Relaxed structures: Ba3Ga2Si4

Films of Ba3Ga2Si4 were cut with (001) or (110) faces. Each has the bulk's composition, and bare surfaces. Indices refer to the conventional cell of the ordered crystal (C2/m). The in-plane lattice was held at the bulk's, and all atoms relaxed.

The (001) surface of Ba3Ga2Si4 (C2/m), 8.8 Å film, relaxed in r2SCAN:
9
Lattice="6.6367 0.0285 0 -1.3452 3.9773 0 0 0 19.9348" pbc="T T F"
Si 4.793 3.837 6.608
Ba 1.362 2.677 6.817
Ga 4.712 1.594 7.542
Si 3.264 1.104 9.482
Ba 5.201 3.975 9.967
Si 1.847 2.841 10.453
Ga 0.399 2.351 12.393
Ba 3.749 1.268 13.118
Si 0.318 0.108 13.326

The (001) surface of Ba3Ga2Si4 (C2/m), 8.8 Å film, relaxed in PBEsol:
9
Lattice="6.5254 0.0042 0 -1.3371 3.9533 0 0 0 19.9348" pbc="T T F"
Si 4.77 3.816 6.648
Ba 1.379 2.669 6.884
Ga 4.679 1.582 7.58
Si 3.218 1.088 9.495
Ba 5.099 3.927 9.967
Si 1.792 2.809 10.44
Ga 0.332 2.315 12.355
Ba 3.631 1.228 13.051
Si 0.24 0.081 13.286

The (110) surface of Ba3Ga2Si4 (C2/m), 7.9 Å film, relaxed in r2SCAN:
18
Lattice="8.8746 0.0791 0 -0.0081 6.637 0 0 0 20.0504" pbc="T T F"
Ga 2.559 0.884 6.507
Ba 5.935 1.459 6.547
Si 0.365 1.814 6.92
Ba 0.06 5.149 7.708
Si 5.539 4.807 7.828
Si 3.564 6.057 8.286
Si 8.345 1.887 9.107
Ba 2.929 2.747 9.247
Ga 6.407 3.338 9.581
Ga 2.415 5.926 10.469
Ba 5.893 6.517 10.803
Si 0.486 0.741 10.943
Si 5.259 3.208 11.764
Si 3.283 4.457 12.223
Ba 8.762 4.116 12.343
Si 8.466 0.814 13.13
Ba 2.895 1.169 13.504
Ga 6.271 1.744 13.544

The (110) surface of Ba3Ga2Si4 (C2/m), 7.9 Å film, relaxed in PBEsol:
18
Lattice="8.7781 0.0003 0 -0.0659 6.5251 0 0 0 20.0504" pbc="T T F"
Ga 2.544 0.878 6.527
Ba 5.88 1.382 6.606
Si 0.348 1.804 6.923
Si 5.461 4.697 7.839
Ba 0.031 5.078 7.772
Si 3.499 5.947 8.301
Si 8.231 1.768 9.104
Ba 2.871 2.68 9.251
Ga 6.305 3.215 9.587
Ga 2.341 5.817 10.463
Ba 5.775 6.351 10.799
Si 0.481 0.738 10.946
Si 5.147 3.084 11.75
Si 3.185 4.334 12.211
Ba 8.615 3.953 12.278
Si 8.364 0.702 13.128
Ba 2.832 1.124 13.444
Ga 6.168 1.629 13.523
